Relaxed structures: TaWN2

A uniaxial stress strained TaWN2 along [0001]. Positive strain is tensile. The atoms and the rest of the lattice relaxed, so that the only stress is the imposed one.

TaWN2 (P3m1), relaxed in r2SCAN (VASP):
{"group": "P3m1", "cell": {"a": 3.053, "c": 6.172}, "sites": [["N", "1a", 0, 0, 0.5296], ["N", "1c", "2/3", "1/3", 0.0265], ["Ta", "1a", 0, 0, 0.8498], ["W", "1c", "2/3", "1/3", 0.3441]]}

TaWN2 (P3m1), relaxed in SCAN (VASP):
{"group": "P3m1", "cell": {"a": 3.022, "c": 6.18}, "sites": [["N", "1a", 0, 0, 0.5303], ["N", "1c", "2/3", "1/3", 0.0276], ["Ta", "1a", 0, 0, 0.8485], ["W", "1c", "2/3", "1/3", 0.3436]]}

TaWN2 (P3m1), relaxed in LDA (SIESTA):
{"group": "P3m1", "cell": {"a": 3.016, "c": 6.116}, "sites": [["N", "1a", 0, 0, 0.528], ["N", "1c", "2/3", "1/3", 0.0272], ["Ta", "1a", 0, 0, 0.8495], ["W", "1c", "2/3", "1/3", 0.3454]]}

TaWN2 (P3m1), -2% uniaxial strain along [0001], relaxed in r2SCAN (VASP):
{"group": "P3m1", "cell": {"a": 3.085, "c": 6.049}, "sites": [["N", "1a", 0, 0, 0.5283], ["N", "1c", "2/3", "1/3", 0.0236], ["Ta", "1a", 0, 0, 0.8526], ["W", "1c", "2/3", "1/3", 0.3455]]}

TaWN2 (P3m1), -2% uniaxial strain along [0001], relaxed in PBE (VASP):
{"group": "P3m1", "cell": {"a": 3.096, "c": 6.077}, "sites": [["N", "1a", 0, 0, 0.5263], ["N", "1c", "2/3", "1/3", 0.0256], ["Ta", "1a", 0, 0, 0.8514], ["W", "1c", "2/3", "1/3", 0.3466]]}

TaWN2 (P3m1), -2% uniaxial strain along [0001], relaxed in LDA (SIESTA):
{"group": "P3m1", "cell": {"a": 3.048, "c": 5.993}, "sites": [["N", "1a", 0, 0, 0.5264], ["N", "1c", "2/3", "1/3", 0.0245], ["Ta", "1a", 0, 0, 0.852], ["W", "1c", "2/3", "1/3", 0.3472]]}

TaWN2 (P3m1), -1% uniaxial strain along [0001], relaxed in r2SCAN (VASP):
{"group": "P3m1", "cell": {"a": 3.069, "c": 6.111}, "sites": [["N", "1a", 0, 0, 0.5289], ["N", "1c", "2/3", "1/3", 0.0251], ["Ta", "1a", 0, 0, 0.8511], ["W", "1c", "2/3", "1/3", 0.3448]]}

TaWN2 (P3m1), -1% uniaxial strain along [0001], relaxed in PBE (VASP):
{"group": "P3m1", "cell": {"a": 3.079, "c": 6.14}, "sites": [["N", "1a", 0, 0, 0.5271], ["N", "1c", "2/3", "1/3", 0.027], ["Ta", "1a", 0, 0, 0.8502], ["W", "1c", "2/3", "1/3", 0.3457]]}

TaWN2 (P3m1), -1% uniaxial strain along [0001], relaxed in LDA (SIESTA):
{"group": "P3m1", "cell": {"a": 3.031, "c": 6.054}, "sites": [["N", "1a", 0, 0, 0.5272], ["N", "1c", "2/3", "1/3", 0.0259], ["Ta", "1a", 0, 0, 0.8507], ["W", "1c", "2/3", "1/3", 0.3463]]}

TaWN2 (P3m1), +1% uniaxial strain along [0001], relaxed in r2SCAN (VASP):
{"group": "P3m1", "cell": {"a": 3.038, "c": 6.234}, "sites": [["N", "1a", 0, 0, 0.5302], ["N", "1c", "2/3", "1/3", 0.0278], ["Ta", "1a", 0, 0, 0.8486], ["W", "1c", "2/3", "1/3", 0.3435]]}

TaWN2 (P3m1), +1% uniaxial strain along [0001], relaxed in PBE (VASP):
{"group": "P3m1", "cell": {"a": 3.049, "c": 6.264}, "sites": [["N", "1a", 0, 0, 0.5285], ["N", "1c", "2/3", "1/3", 0.0295], ["Ta", "1a", 0, 0, 0.8479], ["W", "1c", "2/3", "1/3", 0.3441]]}

TaWN2 (P3m1), +1% uniaxial strain along [0001], relaxed in LDA (SIESTA):
{"group": "P3m1", "cell": {"a": 3.0, "c": 6.177}, "sites": [["N", "1a", 0, 0, 0.5288], ["N", "1c", "2/3", "1/3", 0.0283], ["Ta", "1a", 0, 0, 0.8484], ["W", "1c", "2/3", "1/3", 0.3445]]}

TaWN2 (P3m1), +2% uniaxial strain along [0001], relaxed in r2SCAN (VASP):
{"group": "P3m1", "cell": {"a": 3.024, "c": 6.296}, "sites": [["N", "1a", 0, 0, 0.5307], ["N", "1c", "2/3", "1/3", 0.029], ["Ta", "1a", 0, 0, 0.8473], ["W", "1c", "2/3", "1/3", 0.343]]}

TaWN2 (P3m1), +2% uniaxial strain along [0001], relaxed in PBE (VASP):
{"group": "P3m1", "cell": {"a": 3.034, "c": 6.326}, "sites": [["N", "1a", 0, 0, 0.5292], ["N", "1c", "2/3", "1/3", 0.0306], ["Ta", "1a", 0, 0, 0.8468], ["W", "1c", "2/3", "1/3", 0.3434]]}

TaWN2 (P3m1), +2% uniaxial strain along [0001], relaxed in SCAN (VASP):
{"group": "P3m1", "cell": {"a": 2.992, "c": 6.304}, "sites": [["N", "1a", 0, 0, 0.5313], ["N", "1c", "2/3", "1/3", 0.0302], ["Ta", "1a", 0, 0, 0.8461], ["W", "1c", "2/3", "1/3", 0.3424]]}

TaWN2 (P3m1), +2% uniaxial strain along [0001], relaxed in LDA (SIESTA):
{"group": "P3m1", "cell": {"a": 2.985, "c": 6.238}, "sites": [["N", "1a", 0, 0, 0.5295], ["N", "1c", "2/3", "1/3", 0.0295], ["Ta", "1a", 0, 0, 0.8473], ["W", "1c", "2/3", "1/3", 0.3437]]}

TaWN2 (P3m1), +2% uniaxial strain along [0001], other dimensions held, relaxed in r2SCAN (VASP):
{"group": "P3m1", "cell": {"a": 3.053, "c": 6.296}, "sites": [["N", "1a", 0, 0, 0.5305], ["N", "1c", "2/3", "1/3", 0.0279], ["Ta", "1a", 0, 0, 0.8483], ["W", "1c", "2/3", "1/3", 0.3433]]}

TaWN2 (P3m1), +2% uniaxial strain along [0001], other dimensions held, relaxed in PBE (VASP):
{"group": "P3m1", "cell": {"a": 3.064, "c": 6.326}, "sites": [["N", "1a", 0, 0, 0.5288], ["N", "1c", "2/3", "1/3", 0.0297], ["Ta", "1a", 0, 0, 0.8476], ["W", "1c", "2/3", "1/3", 0.3439]]}

TaWN2 (P3m1), +2% uniaxial strain along [0001], other dimensions held, relaxed in LDA (SIESTA):
{"group": "P3m1", "cell": {"a": 3.016, "c": 6.238}, "sites": [["N", "1a", 0, 0, 0.5289], ["N", "1c", "2/3", "1/3", 0.0285], ["Ta", "1a", 0, 0, 0.8483], ["W", "1c", "2/3", "1/3", 0.3443]]}
